Relaxed structures: NbW4Mo

Films of NbW4Mo with (100) faces were cut to different thicknesses. Each has the bulk's composition, and bare surfaces. Indices refer to the conventional cell of the ordered crystal (C2/m). On the hexagonal axes of the simpler crystal in which Nb and Mo aren't told apart, (100) is of the type {10-10}. The in-plane lattice was held at the bulk's, and all atoms relaxed.

NbW4Mo (C2/m), relaxed in r2SCAN+SOC:
{"group": "C2/m", "cell": {"a": 9.553, "b": 4.508, "c": 5.505, "beta": 125.15}, "sites": [["Mo", "2c", 0, 0, 0.5], ["Nb", "2a", 0, 0, 0], ["W", "4i", 0.1647, 0.5, 0.8314], ["W", "4i", 0.1687, 0.5, 0.335]]}

The (100) surface of NbW4Mo (C2/m), 3.9 Å film, relaxed in r2SCAN:
6
Lattice="5.5052 0 0 0 4.5074 0 0 0 15.6149" pbc="T T F"
W 1.715 0 6.661
W 4.482 0 6.699
Nb 2.751 2.254 7.807
Mo 5.503 2.254 7.807
W 1.019 0 8.916
W 3.787 0 8.954

The (100) surface of NbW4Mo (C2/m), 3.9 Å film, relaxed in PBEsol:
6
Lattice="5.4764 0 0 0 4.4826 0 0 0 15.6149" pbc="T T F"
W 1.716 0 6.668
W 4.468 0 6.701
Nb 2.736 2.241 7.807
Mo 5.474 2.241 7.807
W 1.004 0 8.914
W 3.756 0 8.947

The (100) surface of NbW4Mo (C2/m), 3.9 Å film, relaxed in r2SCAN+SOC:
6
Lattice="5.5047 0 0 0 4.5079 0 0 0 15.6149" pbc="T T F"
W 1.713 0 6.658
W 4.481 0 6.696
Nb 2.75 2.254 7.807
Mo 5.503 2.254 7.807
W 1.02 0 8.919
W 3.788 0 8.957

The (100) surface of NbW4Mo (C2/m), 7.8 Å film, relaxed in r2SCAN:
12
Lattice="5.5052 0 0 0 4.5074 0 0 0 19.4985" pbc="T T F"
W 1.736 0 6.666
W 4.528 0 6.709
Nb 2.732 2.254 7.741
Mo 5.491 2.254 7.772
W 0.937 0 9.089
W 3.687 0 9.113
W 1.809 2.254 10.409
W 4.564 2.254 10.386
Mo 2.76 0 11.726
Nb 0.015 0 11.757
W 1.011 2.254 12.832
W 3.724 2.254 12.79

The (100) surface of NbW4Mo (C2/m), 7.8 Å film, relaxed in PBEsol:
12
Lattice="5.4764 0 0 0 4.4826 0 0 0 19.4985" pbc="T T F"
W 1.731 0 6.681
W 4.506 0 6.722
Nb 2.718 2.241 7.753
Mo 5.463 2.241 7.784
W 0.928 0 9.097
W 3.664 0 9.116
W 1.804 2.241 10.402
W 4.545 2.241 10.382
Nb 0.015 0 11.745
Mo 2.745 0 11.714
W 1.002 2.241 12.817
W 3.702 2.241 12.777

The (100) surface of NbW4Mo (C2/m), 7.8 Å film, relaxed in r2SCAN+SOC:
12
Lattice="5.5047 0 0 0 4.5079 0 0 0 19.4985" pbc="T T F"
W 1.736 0 6.663
W 4.526 0 6.704
Nb 2.735 2.254 7.739
Mo 5.493 2.254 7.771
W 0.934 0 9.09
W 3.683 0 9.115
W 1.812 2.254 10.409
W 4.568 2.254 10.384
Mo 2.758 0 11.727
Nb 0.011 0 11.759
W 1.01 2.254 12.836
W 3.725 2.254 12.794

The (100) surface of NbW4Mo (C2/m), 11.7 Å film, relaxed in r2SCAN:
18
Lattice="5.5052 0 0 0 4.5074 0 0 0 23.3821" pbc="T T F"
W 1.752 0 6.648
W 4.548 0 6.704
Nb 2.732 2.254 7.733
Mo 5.493 2.254 7.786
W 0.955 0 9.068
W 3.698 0 9.103
W 1.85 2.254 10.397
W 4.597 2.254 10.365
Mo 2.749 0 11.691
Nb 5.501 0 11.691
W 0.9 2.254 13.017
W 3.647 2.254 12.985
W 1.799 0 14.279
W 4.542 0 14.315
Mo 0.004 2.254 15.596
Nb 2.765 2.254 15.649
W 0.949 0 16.678
W 3.745 0 16.734

The (100) surface of NbW4Mo (C2/m), 11.7 Å film, relaxed in PBEsol:
18
Lattice="5.4764 0 0 0 4.4826 0 0 0 23.3821" pbc="T T F"
W 1.747 0 6.675
W 4.527 0 6.729
Nb 2.72 2.241 7.753
Mo 5.466 2.241 7.805
W 0.947 0 9.087
W 3.675 0 9.118
W 1.841 2.241 10.403
W 4.574 2.241 10.376
Mo 2.734 0 11.691
Nb 5.472 0 11.691
W 0.895 2.241 13.006
W 3.627 2.241 12.979
W 1.794 0 14.264
W 4.521 0 14.295
Mo 0.002 2.241 15.577
Nb 2.749 2.241 15.629
W 0.942 0 16.653
W 3.722 0 16.708

The (100) surface of NbW4Mo (C2/m), 11.7 Å film, relaxed in r2SCAN+SOC:
18
Lattice="5.5047 0 0 0 4.5079 0 0 0 23.3821" pbc="T T F"
W 1.753 0 6.646
W 4.546 0 6.7
Nb 2.736 2.254 7.73
Mo 5.495 2.254 7.783
W 0.951 0 9.069
W 3.693 0 9.104
W 1.849 2.254 10.397
W 4.597 2.254 10.364
Mo 2.748 0 11.691
Nb 5.501 0 11.691
W 0.899 2.254 13.018
W 3.647 2.254 12.986
W 1.804 0 14.278
W 4.545 0 14.314
Mo 0.002 2.254 15.599
Nb 2.761 2.254 15.652
W 0.95 0 16.682
W 3.743 0 16.736

The (100) surface of NbW4Mo (C2/m), 15.5 Å film, relaxed in r2SCAN:
24
Lattice="5.5052 0 0 0 4.5074 0 0 0 27.2658" pbc="T T F"
W 1.742 0 6.647
W 4.527 0 6.7
Nb 2.727 2.254 7.73
Mo 5.488 2.254 7.77
W 0.944 0 9.065
W 3.691 0 9.094
W 1.842 2.254 10.385
W 4.59 2.254 10.359
Mo 2.751 0 11.701
Nb 5.503 0 11.69
W 0.908 2.254 13.001
W 3.663 2.254 12.965
W 1.835 0 14.264
W 4.585 0 14.301
Nb 2.744 2.254 15.576
Mo 5.497 2.254 15.565
W 0.9 0 16.881
W 3.658 0 16.907
W 1.798 2.254 18.2
W 4.557 2.254 18.171
Nb 0.015 0 19.536
Mo 2.76 0 19.496
W 1.001 2.254 20.619
W 3.721 2.254 20.566

The (100) surface of NbW4Mo (C2/m), 15.5 Å film, relaxed in PBEsol:
24
Lattice="5.4764 0 0 0 4.4826 0 0 0 27.2658" pbc="T T F"
W 1.737 0 6.685
W 4.508 0 6.738
Nb 2.715 2.241 7.763
Mo 5.461 2.241 7.801
W 0.937 0 9.097
W 3.668 0 9.123
W 1.834 2.241 10.402
W 4.567 2.241 10.381
Mo 2.737 0 11.712
Nb 5.476 0 11.703
W 0.903 2.241 13.002
W 3.642 2.241 12.971
W 1.826 0 14.264
W 4.562 0 14.295
Nb 2.729 2.241 15.563
Mo 5.467 2.241 15.554
W 0.894 0 16.864
W 3.637 0 16.885
W 4.536 2.241 18.143
W 1.792 2.241 18.169
Nb 0.013 0 19.503
Mo 2.744 0 19.464
W 3.696 2.241 20.528
W 0.991 2.241 20.58

The (100) surface of NbW4Mo (C2/m), 15.5 Å film, relaxed in r2SCAN+SOC:
24
Lattice="5.5047 0 0 0 4.5079 0 0 0 27.2658" pbc="T T F"
W 1.742 0 6.641
W 4.527 0 6.694
Nb 2.73 2.254 7.725
Mo 5.49 2.254 7.767
W 0.941 0 9.064
W 3.686 0 9.094
W 1.843 2.254 10.384
W 4.591 2.254 10.357
Mo 2.751 0 11.698
Nb 5.503 0 11.688
W 0.907 2.254 13.002
W 3.662 2.254 12.965
W 1.836 0 14.264
W 4.585 0 14.301
Nb 2.744 2.254 15.578
Mo 5.496 2.254 15.568
W 0.899 0 16.881
W 3.656 0 16.909
W 1.801 2.254 18.202
W 4.561 2.254 18.172
Nb 0.012 0 19.541
Mo 2.757 0 19.499
W 1 2.254 20.625
W 3.72 2.254 20.572
